Relaxed structures: AuCuSn2

In AuCuSn2, every Cu atom was replaced by Ni or Ag. Each began in the structure of AuCuSn2, and the atoms and the lattice relaxed within its symmetry.

AuCuSn2 (P3m1), relaxed in LAK (VASP):
{"group": "P3m1", "cell": {"a": 4.349, "c": 16.257}, "sites": [["Au", "1a", 0, 0, 0.0043], ["Au", "1a", 0, 0, 0.4897], ["Au", "1a", 0, 0, 0.6729], ["Cu", "1a", 0, 0, 0.1708], ["Cu", "1a", 0, 0, 0.3248], ["Cu", "1a", 0, 0, 0.8377], ["Sn", "1b", "1/3", "2/3", 0.0959], ["Sn", "1b", "1/3", "2/3", 0.3998], ["Sn", "1b", "1/3", "2/3", 0.763], ["Sn", "1c", "2/3", "1/3", 0.2479], ["Sn", "1c", "2/3", "1/3", 0.5814], ["Sn", "1c", "2/3", "1/3", 0.9119]]}

AuCuSn2 (P3m1), relaxed in PBEsol (SIESTA):
{"group": "P3m1", "cell": {"a": 4.247, "c": 15.785}, "sites": [["Au", "1a", 0, 0, 0.0042], ["Au", "1a", 0, 0, 0.4904], ["Au", "1a", 0, 0, 0.6723], ["Cu", "1a", 0, 0, 0.1707], ["Cu", "1a", 0, 0, 0.3244], ["Cu", "1a", 0, 0, 0.8379], ["Sn", "1b", "1/3", "2/3", 0.095], ["Sn", "1b", "1/3", "2/3", 0.4005], ["Sn", "1b", "1/3", "2/3", 0.7622], ["Sn", "1c", "2/3", "1/3", 0.2476], ["Sn", "1c", "2/3", "1/3", 0.5812], ["Sn", "1c", "2/3", "1/3", 0.9135]]}

AuNiSn2 (P3m1), relaxed in PBEsol (SIESTA):
{"group": "P3m1", "cell": {"a": 4.115, "c": 15.981}, "sites": [["Au", "1a", 0, 0, 0.0057], ["Au", "1a", 0, 0, 0.4866], ["Au", "1a", 0, 0, 0.6751], ["Ni", "1a", 0, 0, 0.1702], ["Ni", "1a", 0, 0, 0.3214], ["Ni", "1a", 0, 0, 0.841], ["Sn", "1b", "1/3", "2/3", 0.1025], ["Sn", "1b", "1/3", "2/3", 0.3902], ["Sn", "1b", "1/3", "2/3", 0.7708], ["Sn", "1c", "2/3", "1/3", 0.2461], ["Sn", "1c", "2/3", "1/3", 0.581], ["Sn", "1c", "2/3", "1/3", 0.9093]]}

AuAgSn2 (P3m1), relaxed in LAK (VASP):
{"group": "P3m1", "cell": {"a": 4.484, "c": 17.511}, "sites": [["Ag", "1a", 0, 0, 0.1673], ["Ag", "1a", 0, 0, 0.3332], ["Ag", "1a", 0, 0, 0.8331], ["Au", "1a", 0, 0, 0.499], ["Au", "1a", 0, 0, 0.6675], ["Au", "1a", 0, 0, 0.9996], ["Sn", "1b", "1/3", "2/3", 0.0723], ["Sn", "1b", "1/3", "2/3", 0.4252], ["Sn", "1b", "1/3", "2/3", 0.7383], ["Sn", "1c", "2/3", "1/3", 0.2518], ["Sn", "1c", "2/3", "1/3", 0.5852], ["Sn", "1c", "2/3", "1/3", 0.9274]]}

AuAgSn2 (P3m1), relaxed in PBEsol (SIESTA):
{"group": "P3m1", "cell": {"a": 4.351, "c": 16.644}, "sites": [["Ag", "1a", 0, 0, 0.1674], ["Ag", "1a", 0, 0, 0.3324], ["Ag", "1a", 0, 0, 0.8336], ["Au", "1a", 0, 0, 0.0003], ["Au", "1a", 0, 0, 0.4989], ["Au", "1a", 0, 0, 0.6674], ["Sn", "1b", "1/3", "2/3", 0.081], ["Sn", "1b", "1/3", "2/3", 0.4185], ["Sn", "1b", "1/3", "2/3", 0.7472], ["Sn", "1c", "2/3", "1/3", 0.2502], ["Sn", "1c", "2/3", "1/3", 0.5834], ["Sn", "1c", "2/3", "1/3", 0.9197]]}

AuAgSn2 (P3m1), held on the lattice of AuCuSn2, relaxed in PBE (VASP):
{"group": "P3m1", "cell": {"a": 4.31, "c": 16.036}, "sites": [["Ag", "1a", 0, 0, 0.1675], ["Ag", "1a", 0, 0, 0.3321], ["Ag", "1a", 0, 0, 0.8338], ["Au", "1a", 0, 0, 0.0004], ["Au", "1a", 0, 0, 0.4986], ["Au", "1a", 0, 0, 0.6675], ["Sn", "1b", "1/3", "2/3", 0.0824], ["Sn", "1b", "1/3", "2/3", 0.4165], ["Sn", "1b", "1/3", "2/3", 0.7486], ["Sn", "1c", "2/3", "1/3", 0.2502], ["Sn", "1c", "2/3", "1/3", 0.5835], ["Sn", "1c", "2/3", "1/3", 0.919]]}

AuAgSn2 (P3m1), held on the lattice of AuCuSn2, relaxed in PBEsol (SIESTA):
{"group": "P3m1", "cell": {"a": 4.247, "c": 15.781}, "sites": [["Ag", "1a", 0, 0, 0.1676], ["Ag", "1a", 0, 0, 0.3318], ["Ag", "1a", 0, 0, 0.8339], ["Au", "1a", 0, 0, 0.0006], ["Au", "1a", 0, 0, 0.4984], ["Au", "1a", 0, 0, 0.6677], ["Sn", "1b", "1/3", "2/3", 0.0834], ["Sn", "1b", "1/3", "2/3", 0.4155], ["Sn", "1b", "1/3", "2/3", 0.7498], ["Sn", "1c", "2/3", "1/3", 0.2499], ["Sn", "1c", "2/3", "1/3", 0.5833], ["Sn", "1c", "2/3", "1/3", 0.918]]}
